Computed properties of BaSiO2S (P4mm)

BaSiO2S was derived from BaTiO2S (P4mm; itself made from BaTiO3 by substitution) by replacing Ti by Si.

We optimised the atoms and lattice with plane-wave PBEsol, keeping the symmetry. For comparison we relaxed it with the machine-learned potential MACE-MPA-0 and r2SCAN.

Computing times, on virtual CPUs of a shared Intel Xeon (Granite Rapids) server
Method | k-points | One run
PBEsol | 10×10×7 | 20 s on 1 CPU
r2SCAN | 10×10×7 | 42 s on 1 CPU
MACE-MPA-0 | n/a | under 1 s on 1 CPU
One run is the wall time to compute the 5-atom cell from scratch, at fixed geometry with those k-points, plus any analysis of its bands, orbitals and charges, which differs between methods.

A machine-learned potential finds that this structure, once disturbed, distorts and gains at least 500 meV per atom. The formation energy's elemental references include the S8 molecule.

The crystal is tetragonal (P4mm). Its primitive cell in JSON:
{"lattice_angstrom": [[3.5461, 0.0, 0.0], [0.0, 3.5461, 0.0], [0.0, 0.0, 6.2673]], "species": ["O", "O", "S", "Si", "Ba"], "fractional": [[0.0, 0.5, 0.0367], [0.5, 0.0, 0.0367], [0.0, 0.0, 0.4514], [0.0, 0.0, 0.1148], [0.5, 0.5, 0.7205]]}

At 0 K, PBEsol finds no imaginary vibration at the zone centre, though MACE-MPA-0 finds it unstable, with imaginary vibration at the zone centre (down to 79i cm⁻¹).

Band gap (eV): PBEsol gives 0.03, r2SCAN gives 0.56
Formation energy (eV/atom): PBEsol gives −2.040, MACE-MPA-0 gives −1.957, r2SCAN gives −2.133
Volume per atom (Å³): PBEsol gives 15.76, MACE-MPA-0 gives 16.53, r2SCAN gives 15.97
Highest phonon at Γ (cm⁻¹): PBEsol gives 570, MACE-MPA-0 gives 522